Relaxed structures: Fe6AlSi

In Fe6AlSi, every Al atom was replaced by Zn, Ga, Cd or In. Each began in the structure of Fe6AlSi, and the atoms and the lattice relaxed within its symmetry.

Fe6AlSi (R-3m), spin-polarized, relaxed in PBEsol (VASP):
{"group": "R-3m", "cell": {"a": 3.955, "c": 19.377}, "sites": [["Al", "3a", 0, 0, 0], ["Fe", "6c", 0, 0, 0.1274], ["Fe", "6c", 0, 0, 0.2512], ["Fe", "6c", 0, 0, 0.3778], ["Si", "3b", 0, 0, 0.5]]}

Fe6ZnSi (R-3m), spin-polarized, relaxed in PBEsol (VASP):
{"group": "R-3m", "cell": {"a": 3.959, "c": 19.422}, "sites": [["Fe", "6c", 0, 0, 0.1268], ["Fe", "6c", 0, 0, 0.2505], ["Fe", "6c", 0, 0, 0.3773], ["Si", "3b", 0, 0, 0.5], ["Zn", "3a", 0, 0, 0]]}

Fe6GaSi (R-3m), spin-polarized, relaxed in PBEsol (VASP):
{"group": "R-3m", "cell": {"a": 3.957, "c": 19.402}, "sites": [["Fe", "6c", 0, 0, 0.1273], ["Fe", "6c", 0, 0, 0.2507], ["Fe", "6c", 0, 0, 0.3779], ["Ga", "3a", 0, 0, 0], ["Si", "3b", 0, 0, 0.5]]}

Fe6CdSi (R-3m), spin-polarized, relaxed in PBEsol (VASP):
{"group": "R-3m", "cell": {"a": 4.042, "c": 20.044}, "sites": [["Cd", "3a", 0, 0, 0], ["Fe", "6c", 0, 0, 0.129], ["Fe", "6c", 0, 0, 0.2485], ["Fe", "6c", 0, 0, 0.3854], ["Si", "3b", 0, 0, 0.5]]}

Fe6InSi (R-3m), held on the lattice of Fe6AlSi, spin-polarized, relaxed in r2SCAN (VASP):
{"group": "R-3m", "cell": {"a": 4.038, "c": 19.66}, "sites": [["Fe", "6c", 0, 0, 0.13], ["Fe", "6c", 0, 0, 0.2496], ["Fe", "6c", 0, 0, 0.384], ["In", "3a", 0, 0, 0], ["Si", "3b", 0, 0, 0.5]]}

Fe6InSi (R-3m), held on the lattice of Fe6AlSi, spin-polarized, relaxed in PBEsol (VASP):
{"group": "R-3m", "cell": {"a": 3.955, "c": 19.377}, "sites": [["Fe", "6c", 0, 0, 0.1303], ["Fe", "6c", 0, 0, 0.2497], ["Fe", "6c", 0, 0, 0.3836], ["In", "3a", 0, 0, 0], ["Si", "3b", 0, 0, 0.5]]}
